Monoclinic V3Hf2Ta3C8 from first principles

This crystal was modelled from Cr3Hf2Ta3C8 (P2/m; itself made from TaC by substitution) by replacing Cr by V.

How was it computed?
The DFT code relaxed the cell in PBEsol, with the DFT code's soft PAW datasets, plane waves to 420 eV, Gaussian smearing of 0.1 eV. That geometry also served for the hybrid HSE06. A copy was also relaxed with the machine-learned potential MACE-MPA-0.

Computing times, on virtual CPUs of a shared AMD EPYC server
Method | k-points | One run
PBEsol | 6×10×3 | 66 s on 1 CPU
r2SCAN | 6×10×3 | 70 s on 1 CPU
HSE06 | 6×10×3 | 2.1 min on 6 CPUs
HSE12s | 6×10×3 | 2.6 min on 6 CPUs
MACE-MPA-0 | n/a | under 1 s on 1 CPU
One run is the wall time to compute the 16-atom cell from scratch, at fixed geometry with those k-points, plus any analysis of its bands, orbitals and charges, which differs between methods.

The formation energy's elemental references include diamond-cubic C. HSE06 tends to make a metal's bands too wide and its moments too large, so a GGA is often nearer to measurement. The density of states is a broadened average over interpolated bands, and can be 20% or more from the value at the Fermi level itself.

Where are the atoms?
The crystal is monoclinic (P2/m). Its primitive cell in extended XYZ format, in Å:
16
Lattice="-0.9539 0 -5.2737 0 3.0966 0 10.2098 0 -0.0239" pbc="T T T"
C 0.381 0 -4.662
C 8.875 0 -0.636
C 5.906 0 -1.993
C 3.35 0 -3.304
C 0.918 1.548 -1.93
C 8.338 1.548 -3.368
C 5.449 1.548 -4.587
C 3.807 1.548 -0.71
V 5.105 0 -0.012
V 0 1.548 0
V 4.628 1.548 -2.649
Hf 1.886 1.548 -3.98
Hf 7.37 1.548 -1.318
Ta 2.368 0 -1.333
Ta -0.477 0 -2.637
Ta 6.888 0 -3.965

What does the calculation predict?
Method | Formation energy (eV/atom) | Volume per atom (Å³) | Bulk modulus (GPa) | Density of states within 0.4 eV of E_F (states/eV per atom)
PBEsol | −0.672 | 10.43 | n/a | 0.39
HSE06 | n/a | n/a | n/a | 0.31
MACE-MPA-0 | −0.659 | 10.67 | 316 | n/a

It has no band gap in PBEsol. It has none in HSE06 or HSE12s either.

What is known of its stability?
At 0 K, PBEsol finds no imaginary vibration at the zone centre.